Relaxed structures: Ga4PAsSb2

One point defect at a time was put into Ga4PAsSb2: P vacancy; As-on-Ga antisite (next to 3 P and 1 Sb). The perfect cell has 32 atoms. Its lattice was held, and the atoms relaxed.

Ga4PAsSb2 (R3m), relaxed in r2SCAN (VASP):
{"group": "R3m", "cell": {"a": 4.138, "c": 40.644}, "sites": [["As", "3a", 0, 0, 0.6876], ["Ga", "3a", 0, 0, 0.0019], ["Ga", "3a", 0, 0, 0.2457], ["Ga", "3a", 0, 0, 0.5039], ["Ga", "3a", 0, 0, 0.7479], ["P", "3a", 0, 0, 0.1877], ["Sb", "3a", 0, 0, 0.4386], ["Sb", "3a", 0, 0, 0.9367]]}

Ga4PAsSb2 (R3m), relaxed in PBEsol (VASP):
{"group": "R3m", "cell": {"a": 4.126, "c": 40.535}, "sites": [["As", "3a", 0, 0, 0.3125], ["Ga", "3a", 0, 0, 0.2521], ["Ga", "3a", 0, 0, 0.4959], ["Ga", "3a", 0, 0, 0.7544], ["Ga", "3a", 0, 0, 0.9982], ["P", "3a", 0, 0, 0.8124], ["Sb", "3a", 0, 0, 0.0633], ["Sb", "3a", 0, 0, 0.5612]]}

A neutral As-on-Ga antisite (next to 3 P and 1 Sb) in Ga4PAsSb2 (R3m), 32-atom cell, relaxed in r2SCAN (VASP):
{"group": "R3m", "cell": {"a": 8.275, "c": 40.644}, "sites": [["As", "3a", 0, 0, 0.0067], ["As", "3a", 0, 0, 0.187], ["As", "9b", 0.1678, 0.3356, 0.5212], ["Ga", "3a", 0, 0, 0.2472], ["Ga", "3a", 0, 0, 0.5028], ["Ga", "3a", 0, 0, 0.7451], ["Ga", "9b", 0.0001, 0.5, 0.5013], ["Ga", "9b", 0.0013, 0.5006, 0.2483], ["Ga", "9b", 0.0029, 0.5015, 0.0038], ["Ga", "9b", 0.1683, 0.3366, 0.0788], ["P", "3a", 0, 0, 0.6871], ["P", "9b", 0.1766, 0.3533, 0.021], ["Sb", "3a", 0, 0, 0.4377], ["Sb", "3a", 0, 0, 0.9396], ["Sb", "9b", 0.0017, 0.5008, 0.9386], ["Sb", "9b", 0.1668, 0.3337, 0.7693]]}

A neutral As-on-Ga antisite (next to 3 P and 1 Sb) in Ga4PAsSb2 (R3m), 32-atom cell, relaxed in PBEsol (VASP):
{"group": "R3m", "cell": {"a": 8.252, "c": 40.535}, "sites": [["As", "3a", 0, 0, 0.8132], ["As", "3a", 0, 0, 0.993], ["As", "9b", 0.0024, 0.5012, 0.8122], ["Ga", "3a", 0, 0, 0.255], ["Ga", "3a", 0, 0, 0.4971], ["Ga", "3a", 0, 0, 0.753], ["Ga", "9b", 0.0033, 0.5016, 0.2546], ["Ga", "9b", 0.1668, 0.3336, 0.832], ["Ga", "9b", 0.1672, 0.3344, 0.085], ["Ga", "9b", 0.1679, 0.3358, 0.3295], ["P", "3a", 0, 0, 0.313], ["P", "9b", 0.0188, 0.5094, 0.3125], ["Sb", "3a", 0, 0, 0.0601], ["Sb", "3a", 0, 0, 0.5622], ["Sb", "9b", 0.0003, 0.5002, 0.564], ["Sb", "9b", 0.1677, 0.3354, 0.3947]]}
